Computed properties of InB4P5 (Imm2)

InB4P5 was derived from InB4N5 (Imm2; itself made from BN by substitution) by replacing N by P.

Method
Our DFT code relaxed the cell in r2SCAN, with our DFT code's soft PAW datasets, plane waves to 500 eV, Gaussian smearing of 0.1 eV. A copy was also relaxed with PBEsol (our DFT code) and the machine-learned potential SevenNet-0.

Computing times, on virtual CPUs of a shared AMD EPYC server
Method | k-points | One run
r2SCAN (our DFT code) | 10×10×10 | 2.6 min on 1 CPU
r2SCAN (VASP) | 10×10×10 | not given
PBEsol (our DFT code) | 10×10×10 | 1.7 min on 1 CPU
r2SCAN+SOC (our DFT code) | 10×10×10 | 4 min on 6 CPUs
OFR2 (VASP) | 10×10×10 | not given
HSE06 (our DFT code) | 10×10×10 | 89 s on 12 CPUs
SevenNet-0 | n/a | under 1 s on 1 CPU
One run is the wall time to compute the 10-atom cell from scratch, at fixed geometry with those k-points, plus any analysis of its bands, orbitals and charges, which differs between methods.

The formation energy's elemental references include orthorhombic P. The hardness isn't simulated, but is estimated as 0.151 times the shear modulus, by Teter's empirical rule. In tests on known covalent crystals, that was typically within 20% of the measured hardness, and at times 50% off. It leaves out the hardening of real samples by alloying, dopants and other defects.

Structure
data_InB4P5
_symmetry_space_group_name_H-M 'Imm2'
_symmetry_Int_Tables_number 44
_cell_length_a 3.34
_cell_length_b 17.178
_cell_length_c 4.831
_cell_angle_alpha 90
_cell_angle_beta 90
_cell_angle_gamma 90
loop_
_atom_site_label
_atom_site_fract_x
_atom_site_fract_y
_atom_site_fract_z
B1 0 0.3898 0.9996
B2 0 0.2079 0.0073
P1 0 0.5 0.1481
P2 0 0.1213 0.2733
P3 0 0.2996 0.2663
In1 0 0 0.0088

Properties
Method | Formation energy (eV/atom) | Volume per atom (Å³) | Bulk modulus (GPa) | Vickers hardness estimate (GPa)
r2SCAN | −0.212 | 13.86 | n/a | n/a
PBEsol | −0.175 | 13.55 | 131 | 12.9
SevenNet-0 | −0.222 | 13.83 | 120 | 6.5

It has no band gap in r2SCAN.

Stability
At 0 K, PBEsol finds no imaginary vibration at the zone centre, though SevenNet-0 finds a vibration that is very soft or unstable.